Relaxed structures: Al8Si

In Al8Si, every Si atom was replaced by Ga or Ge. Each began in the structure of Al8Si, and the atoms and the lattice relaxed within its symmetry.

Al8Si (I4/mmm), relaxed in PBEsol (VASP):
{"group": "I4/mmm", "cell": {"a": 8.589, "c": 3.888}, "sites": [["Al", "8h", 0.1654, 0.1654, 0.5], ["Al", "8i", 0, 0.3328, 0], ["Si", "2a", 0, 0, 0]]}

Al8Ga (I4/mmm), relaxed in PBEsol (VASP):
{"group": "I4/mmm", "cell": {"a": 8.598, "c": 3.962}, "sites": [["Al", "8h", 0.1676, 0.1676, 0.5], ["Al", "8i", 0, 0.3344, 0], ["Ga", "2a", 0, 0, 0]]}
